Computed properties of Ti4TaSi5 (P4/mmm)

Ti4TaSi5 was built from Ti4TaAl5 (P4/mmm) by replacing Al by Si.

Structure relaxed by r2SCAN in the program VASP. Also run on that structure: RPA@r2SCAN (VASP). Relaxed separately: PBEsol (GPAW) and the machine-learned potential PET-OMat-S.

Computing times, on virtual CPUs of a shared Intel Xeon server
Method | k-points | One run
r2SCAN (VASP) | 11×11×2 | not given
PBEsol (GPAW) | 11×11×2 | 2.5 min on 2 CPUs
RPA@r2SCAN (VASP) | n/a | not given
PET-OMat-S | n/a | under 1 s on 1 CPU
PBEsol+DMFT (w2dynamics) | 12×12×2 | not given
One run is the wall time to compute the 10-atom cell from scratch, at fixed geometry with those k-points, plus any analysis of its bands, orbitals and charges, which differs between methods. The RPA's time for a cell covers about twenty starts of its program, on the primitive cell and several k-meshes, which count as one run. DMFT's k-points and times are for primitive cells, which can have fewer atoms, and one run covers its bands and all the iterations of its loop.

A machine-learned potential finds that this structure, once disturbed, distorts and gains at least 80 meV per atom. The RPA's numerical error is about 5 meV per atom in a crystal with a clear gap and 15 in one without, or at times three times that, so it doesn't resolve smaller differences. Optical values are for the mean permittivity over polarisations, from direct transitions, broadened by 0.1 eV or more, and lack excitons, local fields and phonons. They have a k-mesh of their own (16×16×4), which can leave them a few per cent off. Free electrons have Gaussian fillings of 0.2 eV here, and an assumed damping of 0.1 eV. In tests on known metals, the reflectance of orange or red light was typically 5 points off, but up to 30 in coloured ones such as copper and gold. In tests on known crystals, the index and extinction at 193 nm were typically 0.1 off, and at times 0.6. The density of states is a broadened average over interpolated bands, and can be 20% or more from the value at the Fermi level itself.

The crystal is tetragonal (P4/mmm). Its primitive cell in fractional coordinates:
a, b, c = 2.766, 2.766, 19.04 Å; α, β, γ = 90°, 90°, 90°
Si 0.5 0.5 0.5
Si 0.5 0.5 0.1034
Si 0.5 0.5 0.8966
Si 0.5 0.5 0.301
Si 0.5 0.5 0.699
Ti 0 0 0.2011
Ti 0 0 0.7989
Ti 0 0 0.4003
Ti 0 0 0.5997
Ta 0 0 0

At 0 K, PET-OMat-S finds it unstable against strain.

Property | r2SCAN | PBEsol | RPA@r2SCAN | PET-OMat-S
Formation energy (eV/atom) | −0.423 | −0.512 | −0.343 | −0.430
Volume per atom (Å³) | 14.57 | 14.35 | n/a | 14.79
Reflectance at 589 nm (%) | 67.5 | 65.9 | n/a | n/a
Refractive index at 589 nm | 2.31 | 2.23 | n/a | n/a
Extinction coefficient at 193 nm | 2.74 | 2.68 | n/a | n/a
Density of states at E_F (states/eV per atom) | 0.54 | 0.59 | n/a | n/a

It has no band gap in r2SCAN, and the states at the Fermi level are mainly Ti d. Dynamical mean-field theory (PBEsol+DMFT in w2dynamics; U = 3.7 eV and J = 0.57 eV on Ti d) describes the paramagnet at 600 K. Such results depend on U and J. The paramagnet is a Fermi liquid. It has a mass enhancement of 1.1 and no large unscreened d moment.